Relaxed structures: Ba3Pb5

Films of Ba3Pb5 were cut with (100) or (110) faces. Each has the bulk's composition, and bare surfaces. The in-plane lattice was held at the bulk's, and all atoms relaxed.

The (100) surface of Ba3Pb5 (Cmcm), 11.1 Å film, relaxed in r2SCAN:
32
Lattice="11.4631 0 0 0 9.2368 0 0 0 23.1573" pbc="T T F"
Pb 8.597 2.604 6.555
Pb 2.866 6.632 6.555
Ba 0 0 6.735
Ba 5.732 0 6.735
Pb 6.366 2.905 8.738
Pb 10.829 2.905 8.738
Pb 0.634 6.332 8.738
Pb 5.097 6.332 8.738
Pb 8.597 0.325 8.772
Ba 2.866 3.416 8.777
Ba 8.597 5.821 8.777
Pb 2.866 8.911 8.772
Pb 8.597 2.547 11.016
Pb 2.866 6.689 11.016
Ba 0 0 11.117
Ba 5.732 0 11.117
Ba 0 4.618 12.041
Ba 5.732 4.618 12.041
Pb 2.866 2.071 12.141
Pb 8.597 7.166 12.141
Ba 8.597 1.203 14.381
Pb 0.634 1.713 14.419
Pb 5.097 1.713 14.419
Pb 2.866 4.293 14.385
Pb 8.597 4.944 14.385
Pb 6.366 7.523 14.419
Pb 10.829 7.523 14.419
Ba 2.866 8.034 14.381
Ba 0 4.618 16.422
Ba 5.732 4.618 16.422
Pb 2.866 2.014 16.603
Pb 8.597 7.223 16.603

The (100) surface of Ba3Pb5 (Cmcm), 11.1 Å film, relaxed in PBEsol:
32
Lattice="11.3104 0 0 0 9.0319 0 0 0 23.1573" pbc="T T F"
Pb 8.483 2.489 6.593
Pb 2.828 6.543 6.593
Ba 0 0 6.737
Ba 5.655 0 6.737
Pb 6.283 2.776 8.799
Pb 10.683 2.776 8.799
Ba 2.828 3.377 8.759
Ba 8.483 5.655 8.759
Pb 0.627 6.256 8.799
Pb 5.028 6.256 8.799
Pb 8.483 0.274 8.852
Pb 2.828 8.758 8.852
Pb 8.483 2.513 11.113
Pb 2.828 6.519 11.113
Ba 0 0 11.16
Ba 5.655 0 11.16
Pb 2.828 2.003 12.044
Ba 0 4.516 11.997
Ba 5.655 4.516 11.997
Pb 8.483 7.029 12.044
Pb 2.828 4.242 14.306
Pb 8.483 4.79 14.306
Ba 8.483 1.139 14.398
Pb 0.627 1.74 14.358
Pb 5.028 1.74 14.358
Pb 6.283 7.292 14.358
Pb 10.683 7.292 14.358
Ba 2.828 7.893 14.398
Ba 0 4.516 16.42
Ba 5.655 4.516 16.42
Pb 2.828 2.027 16.565
Pb 8.483 7.005 16.565

The (110) surface of Ba3Pb5 (Cmcm), 14.0 Å film, relaxed in r2SCAN:
32
Lattice="11.4631 0 0 0 7.2944 0 0 0 26.5117" pbc="T T F"
Pb 8.597 3.206 6.305
Pb 8.597 6.245 6.814
Ba 5.892 1.054 7.677
Ba 11.303 1.054 7.677
Pb 6.353 4.646 8.177
Pb 10.842 4.646 8.177
Ba 2.866 4.965 8.956
Pb 8.597 2.843 9.483
Pb 2.866 1.397 9.579
Ba 8.597 6.575 10.73
Pb 0.601 6.937 11.078
Pb 5.131 6.937 11.078
Ba 5.741 3.208 11.782
Ba 11.453 3.208 11.782
Pb 2.866 5.269 12.677
Pb 2.866 1.121 12.835
Pb 8.597 1.708 13.676
Pb 8.597 4.854 13.835
Ba 0.01 6.915 14.729
Ba 5.722 6.915 14.729
Pb 6.332 3.186 15.433
Pb 10.862 3.186 15.433
Ba 2.866 3.548 15.782
Pb 8.597 1.431 16.932
Pb 2.866 7.279 17.028
Ba 8.597 5.158 17.556
Pb 0.621 5.477 18.334
Pb 5.111 5.477 18.334
Ba 0.16 1.774 18.834
Ba 5.572 1.774 18.834
Pb 2.866 3.878 19.698
Pb 2.866 6.917 20.207

The (110) surface of Ba3Pb5 (Cmcm), 14.0 Å film, relaxed in PBEsol:
32
Lattice="11.3104 0 0 0 7.156 0 0 0 26.5117" pbc="T T F"
Pb 8.483 3.156 6.45
Pb 8.483 6.206 6.963
Ba 5.783 1.078 7.763
Ba 11.183 1.078 7.763
Pb 6.249 4.601 8.316
Pb 10.716 4.601 8.316
Ba 2.828 4.872 8.983
Pb 8.483 2.77 9.597
Pb 2.828 1.39 9.675
Ba 8.483 6.467 10.77
Pb 0.58 6.8 11.115
Pb 5.075 6.8 11.115
Ba 5.671 3.157 11.809
Ba 11.294 3.157 11.809
Pb 2.828 5.146 12.675
Pb 2.828 1.153 12.898
Pb 8.483 1.622 13.614
Pb 8.483 4.785 13.837
Ba 0.016 6.774 14.703
Ba 5.639 6.774 14.703
Pb 6.236 3.13 15.397
Pb 10.73 3.13 15.397
Ba 2.828 3.464 15.742
Pb 8.483 1.385 16.837
Pb 2.828 0.004 16.915
Ba 8.483 5.058 17.529
Pb 0.594 5.33 18.196
Pb 5.061 5.33 18.196
Ba 0.128 1.697 18.749
Ba 5.527 1.697 18.749
Pb 2.828 3.725 19.549
Pb 2.828 6.775 20.062
